Relaxed structures: SrMgIrGe2

In SrMgIrGe2, one Ge atom in 10 was replaced by Si, Sb or Pb. All runs used one cell of 25 atoms, in which the atoms and the lattice relaxed.

SrMgIrGe2 (I-4m2), relaxed in HSE06:
{"group": "I-4m2", "cell": {"a": 4.227, "c": 11.228}, "sites": [["Ge", "4e", 0, 0, 0.3812], ["Ir", "2c", 0, 0.5, 0.25], ["Mg", "2d", 0, 0.5, 0.75], ["Sr", "2a", 0, 0, 0]]}

SrMgIrGe2 (I-4m2), relaxed in HISS:
{"group": "I-4m2", "cell": {"a": 4.207, "c": 11.187}, "sites": [["Ge", "4e", 0, 0, 0.3821], ["Ir", "2c", 0, 0.5, 0.25], ["Mg", "2d", 0, 0.5, 0.75], ["Sr", "2a", 0, 0, 0]]}

Si substituting for Ge in SrMgIrGe2 (I-4m2), 1 in 10, relaxed in r2SCAN:
25
Lattice="-2.1237 6.3269 -5.6029 6.3744 2.1101 -5.6029 -6.3744 -2.1101 -5.6029" pbc="T T T"
Ir -2.141 4.203 -14.021
Mg -0.029 6.325 -14.009
Ge -2.137 6.32 -12.542
Sr -4.249 4.217 -11.173
Sr -0.003 4.211 -11.205
Ge 2.126 6.328 -9.964
Ge -6.38 2.107 -9.866
Ge -2.124 2.099 -9.852
Ge 2.125 2.119 -9.852
Ge -2.117 6.328 -9.866
Mg -2.124 -0.046 -8.414
Ir 0 2.109 -8.394
Mg -2.094 4.22 -8.407
Mg 2.124 4.264 -8.414
Ir 0.018 6.342 -8.418
Ir -4.25 2.199 -8.342
Si -4.249 4.217 -7.017
Ge -4.244 0.012 -6.941
Ge 0.014 4.225 -6.939
Ge 4.244 4.206 -6.941
Sr -6.371 -2.103 -5.602
Sr -2.123 2.098 -5.6
Sr 2.123 2.12 -5.6
Mg 0 2.109 -2.791
Ir -2.123 -0.091 -2.739

Si substituting for Ge in SrMgIrGe2 (I-4m2), 1 in 10, relaxed in PBEsol:
25
Lattice="-2.1073 6.2776 -5.5682 6.3248 2.0935 -5.5682 -6.3248 -2.0935 -5.5682" pbc="T T T"
Ir -2.123 4.172 -13.937
Mg -0.025 6.276 -13.916
Ge -2.122 6.27 -12.448
Sr -4.216 4.185 -11.108
Sr -0.003 4.18 -11.136
Ge 2.109 6.278 -9.92
Ge -6.326 2.091 -9.82
Ge -2.11 2.084 -9.808
Ge 2.111 2.101 -9.808
Mg -2.108 -0.044 -8.363
Mg 2.109 4.229 -8.363
Ir 0.017 6.291 -8.369
Ir 0 2.093 -8.346
Ir -4.217 2.171 -8.297
Mg -2.081 4.187 -8.348
Ge -4.209 0.012 -6.879
Si -4.216 4.185 -6.947
Ge 0.016 4.193 -6.879
Ge 4.21 4.173 -6.879
Sr -6.321 -2.088 -5.568
Sr -2.105 2.086 -5.568
Sr 2.106 2.099 -5.568
Ge 0.002 0.001 -4.251
Mg 0 2.093 -2.771
Ir -2.107 -0.08 -2.728

Si substituting for Ge in SrMgIrGe2 (I-4m2), 1 in 10, relaxed in HSE06:
25
Lattice="-2.1195 6.3141 -5.5857 6.3666 2.1074 -5.5857 -6.3666 -2.1074 -5.5857" pbc="T T T"
Ir -2.137 4.195 -13.977
Mg -0.03 6.312 -13.969
Ge -2.134 6.307 -12.493
Sr 0.001 0.007 -11.172
Sr 0.001 4.203 -11.172
Sr -4.242 4.208 -11.137
Ge 2.124 6.316 -9.942
Ge -6.373 2.101 -9.848
Ge -2.117 2.095 -9.833
Ge 2.119 2.115 -9.833
Ge -2.112 6.315 -9.848
Mg -2.122 -0.046 -8.388
Ir 0.001 2.105 -8.364
Mg -2.088 4.212 -8.383
Mg 2.124 4.256 -8.388
Ir 0.019 6.329 -8.391
Ir -4.243 2.201 -8.316
Si -4.242 4.208 -6.994
Ge -4.24 0.011 -6.909
Ge 0.016 4.217 -6.907
Ge 4.241 4.199 -6.909
Sr -2.123 2.092 -5.581
Sr 2.125 2.118 -5.581
Mg 0.001 2.105 -2.782
Ir -2.122 -0.099 -2.73

Si substituting for Ge in SrMgIrGe2 (I-4m2), 1 in 10, relaxed in HISS:
25
Lattice="-2.1108 6.2855 -5.5648 6.3418 2.0984 -5.5648 -6.3418 -2.0984 -5.5648" pbc="T T T"
Ir -2.13 4.176 -13.922
Mg -0.034 6.284 -13.923
Ge -2.125 6.28 -12.436
Sr -0.002 0.007 -11.13
Sr -4.225 4.189 -11.093
Sr 0.004 4.184 -11.13
Ge 2.116 6.287 -9.907
Ge -6.352 2.09 -9.821
Ge -2.105 2.086 -9.807
Ge 2.107 2.105 -9.807
Ge -2.099 6.288 -9.821
Mg -2.114 -0.041 -8.354
Mg -2.075 4.193 -8.358
Mg 2.116 4.232 -8.354
Ir 0.021 6.301 -8.358
Ir 0.001 2.095 -8.33
Ir -4.225 2.197 -8.283
Si -4.225 4.189 -6.967
Ge -4.225 0.008 -6.874
Ge 0.016 4.197 -6.871
Ge 4.227 4.183 -6.874
Sr -2.117 2.079 -5.557
Sr 2.119 2.112 -5.557
Mg 0.001 2.095 -2.773
Ir -2.115 -0.105 -2.718

Sb substituting for Ge in SrMgIrGe2 (I-4m2), 1 in 10, relaxed in r2SCAN:
25
Lattice="-2.1273 6.4108 -5.6617 6.3801 2.1364 -5.6617 -6.3801 -2.1364 -5.6617" pbc="T T T"
Mg -0.113 6.44 -14.211
Ir -2.116 4.318 -14.118
Sr -4.254 4.274 -11.324
Sr -0.011 4.263 -11.338
Ge -6.386 2.141 -9.96
Ge -2.12 2.136 -10.014
Ge 2.12 2.138 -10.014
Ge -2.122 6.407 -9.96
Ge 2.126 6.41 -9.793
Ir -4.246 2 -8.565
Mg -2.1 0.077 -8.476
Ir 0 2.137 -8.492
Mg -2.014 4.244 -8.549
Mg 2.1 4.196 -8.476
Ir -0.012 6.367 -8.456
Ge -4.251 -0.034 -7.039
Ge -0.008 0.014 -6.976
Sb -4.254 4.274 -7.015
Ge 0.008 4.26 -6.976
Ge 4.251 4.308 -7.039
Sr -6.369 -2.126 -5.676
Sr -2.114 2.135 -5.632
Sr 2.113 2.139 -5.632
Ir -2.135 0.137 -2.904
Mg 0 2.137 -2.845

Sb substituting for Ge in SrMgIrGe2 (I-4m2), 1 in 10, relaxed in PBEsol:
25
Lattice="-2.1091 6.3599 -5.6307 6.3251 2.1192 -5.6307 -6.3251 -2.1192 -5.6307" pbc="T T T"
Mg -0.1 6.39 -14.137
Ir -2.092 4.278 -14.04
Sr -4.217 4.24 -11.265
Sr -0.013 4.229 -11.275
Ge -2.1 2.114 -9.977
Ge 2.1 2.126 -9.977
Ge -6.332 2.122 -9.923
Ge -2.103 6.358 -9.923
Ge 2.108 6.359 -9.763
Ir -4.207 2.001 -8.517
Mg -2.01 4.21 -8.507
Mg -2.082 0.071 -8.43
Ir 0 2.12 -8.448
Mg 2.082 4.169 -8.43
Ir -0.018 6.322 -8.409
Ge -4.213 -0.029 -6.98
Ge 4.213 4.269 -6.98
Ge -0.002 0.014 -6.924
Sb -4.217 4.24 -6.95
Ge 0.002 4.226 -6.924
Sr -6.313 -2.108 -5.644
Sr -2.093 2.115 -5.601
Sr 2.093 2.125 -5.601
Ir -2.118 0.12 -2.886
Mg 0 2.12 -2.826

Sb substituting for Ge in SrMgIrGe2 (I-4m2), 1 in 10, relaxed in HSE06:
25
Lattice="-2.1234 6.401 -5.6425 6.3682 2.133 -5.6425 -6.3682 -2.133 -5.6425" pbc="T T T"
Mg -0.103 6.431 -14.162
Ir -2.12 4.318 -14.069
Sr -4.246 4.268 -11.287
Sr -0.013 4.26 -11.298
Ge -2.118 2.136 -9.995
Ge 2.118 2.131 -9.995
Ge -6.373 2.139 -9.938
Ge -2.119 6.396 -9.938
Ge 2.122 6.401 -9.768
Mg -2.094 0.084 -8.451
Ir -4.241 1.987 -8.529
Ir 0 2.134 -8.459
Mg -2.021 4.237 -8.52
Mg 2.094 4.183 -8.451
Ir -0.004 6.35 -8.427
Ge -4.243 -0.038 -7.007
Sb -4.246 4.268 -6.975
Ge 4.243 4.305 -7.007
Ge -0.005 0.014 -6.945
Ge 0.005 4.254 -6.945
Sr -6.356 -2.125 -5.655
Sr -2.109 2.135 -5.612
Sr 2.109 2.132 -5.612
Ir -2.128 0.147 -2.886
Mg 0 2.134 -2.841

Sb substituting for Ge in SrMgIrGe2 (I-4m2), 1 in 10, relaxed in HISS:
25
Lattice="-2.1158 6.3761 -5.6155 6.3469 2.1252 -5.6155 -6.3469 -2.1252 -5.6155" pbc="T T T"
Mg -0.101 6.404 -14.095
Ir -2.12 4.302 -14.002
Sr -0.013 4.243 -11.241
Sr -4.231 4.251 -11.229
Ge -2.112 2.129 -9.954
Ge 2.112 2.122 -9.954
Ge -6.353 2.131 -9.901
Ge -2.11 6.371 -9.901
Ge 2.116 6.376 -9.728
Ir -4.23 1.97 -8.485
Mg -2.015 4.223 -8.48
Mg -2.086 0.085 -8.411
Ir 0 2.125 -8.415
Mg 2.086 4.166 -8.412
Ir 0.004 6.325 -8.387
Ge -4.229 -0.038 -6.968
Ge 4.229 4.288 -6.968
Ge -0.003 0.012 -6.906
Ge 0.003 4.239 -6.906
Sb -4.231 4.251 -6.935
Sr -6.334 -2.118 -5.625
Sr -2.101 2.127 -5.586
Sr 2.101 2.123 -5.586
Ir -2.117 0.155 -2.869
Mg 0 2.125 -2.832

Pb substituting for Ge in SrMgIrGe2 (I-4m2), 1 in 10, relaxed in r2SCAN:
25
Lattice="-2.1326 6.4311 -5.6873 6.3918 2.1417 -5.6873 -6.3918 -2.1417 -5.6873" pbc="T T T"
Mg -0.123 6.458 -14.273
Ir -2.129 4.321 -14.179
Sr -4.263 4.288 -11.381
Sr -0.022 4.262 -11.38
Ge -2.131 2.141 -10.043
Ge 2.13 2.146 -10.043
Ge -6.407 2.151 -9.993
Ge -2.119 6.426 -9.993
Ge 2.129 6.43 -9.829
Ir -4.26 1.957 -8.647
Mg -2.011 4.26 -8.586
Mg -2.098 0.07 -8.51
Ir -0.001 2.143 -8.537
Mg 2.097 4.217 -8.51
Ir -0.005 6.397 -8.492
Ge -4.26 -0.032 -7.075
Ge 4.258 4.319 -7.075
Ge -0.003 0.008 -7.009
Pb -4.263 4.288 -7.024
Ge 0.002 4.279 -7.009
Sr -6.371 -2.117 -5.692
Sr -2.104 2.13 -5.666
Sr 2.102 2.157 -5.666
Ir -2.133 0.189 -2.96
Mg -0.001 2.143 -2.856

Pb substituting for Ge in SrMgIrGe2 (I-4m2), 1 in 10, relaxed in PBEsol:
25
Lattice="-2.1151 6.3822 -5.6521 6.3409 2.126 -5.6521 -6.3409 -2.126 -5.6521" pbc="T T T"
Mg -0.104 6.411 -14.195
Ir -2.105 4.284 -14.087
Sr -0.023 4.228 -11.305
Sr -4.228 4.255 -11.315
Ge -6.359 2.131 -9.953
Ge -2.111 2.12 -10.006
Ge 2.11 2.135 -10.006
Ge -2.097 6.38 -9.953
Ge 2.112 6.381 -9.776
Ir -4.225 1.959 -8.594
Mg -2.08 0.072 -8.454
Ir 0 2.127 -8.485
Mg -2.012 4.226 -8.543
Mg 2.079 4.182 -8.454
Ir -0.011 6.353 -8.435
Ge -4.225 -0.024 -7.012
Ge 0.008 0.01 -6.954
Ge -0.009 4.245 -6.954
Pb -4.228 4.255 -6.954
Ge 4.224 4.279 -7.012
Sr -6.319 -2.1 -5.653
Sr -2.085 2.11 -5.626
Sr 2.084 2.145 -5.626
Ir -2.117 0.169 -2.942
Mg 0 2.127 -2.836

Pb substituting for Ge in SrMgIrGe2 (I-4m2), 1 in 10, relaxed in HSE06:
25
Lattice="-2.1327 6.4356 -5.6559 6.389 2.1422 -5.6559 -6.389 -2.1422 -5.6559" pbc="T T T"
Mg -0.134 6.464 -14.196
Ir -2.138 4.327 -14.098
Sr -4.262 4.292 -11.313
Sr -0.02 4.27 -11.318
Ge -2.133 2.144 -9.999
Ge 2.131 2.145 -9.999
Ge -6.403 2.155 -9.945
Ge -2.121 6.428 -9.945
Ge 2.127 6.434 -9.781
Ir -4.259 1.936 -8.594
Mg -2.092 0.075 -8.463
Ir -0.001 2.145 -8.487
Mg 2.09 4.215 -8.463
Mg -2.001 4.261 -8.54
Ir 0.003 6.398 -8.442
Ge -4.257 -0.039 -7.028
Ge -0.003 0.007 -6.955
Pb -4.262 4.292 -6.995
Ge 0.001 4.283 -6.955
Ge 4.255 4.329 -7.028
Sr -6.371 -2.123 -5.663
Sr -2.105 2.139 -5.638
Sr 2.103 2.151 -5.638
Ir -2.132 0.212 -2.938
Mg -0.001 2.145 -2.847

Pb substituting for Ge in SrMgIrGe2 (I-4m2), 1 in 10, relaxed in HISS:
25
Lattice="-2.1246 6.4145 -5.6279 6.3679 2.1362 -5.6279 -6.3679 -2.1362 -5.6279" pbc="T T T"
Mg -0.131 6.44 -14.125
Ir -2.136 4.312 -14.025
Sr -4.247 4.277 -11.254
Sr -0.019 4.259 -11.261
Ge -2.128 2.139 -9.954
Ge 2.127 2.136 -9.954
Ge -6.38 2.147 -9.906
Ge -2.114 6.407 -9.906
Ge 2.121 6.413 -9.734
Ir -4.247 1.92 -8.547
Mg -1.994 4.251 -8.497
Mg -2.082 0.077 -8.422
Ir -0.001 2.138 -8.443
Mg 2.081 4.199 -8.422
Ir 0.01 6.379 -8.398
Ge -4.243 -0.04 -6.99
Pb -4.247 4.277 -6.956
Ge 4.242 4.316 -6.99
Ge -0.001 0.006 -6.916
Ge 0 4.27 -6.916
Sr -6.35 -2.119 -5.633
Sr -2.098 2.134 -5.612
Sr 2.097 2.142 -5.612
Ir -2.122 0.22 -2.919
Mg -0.001 2.138 -2.84
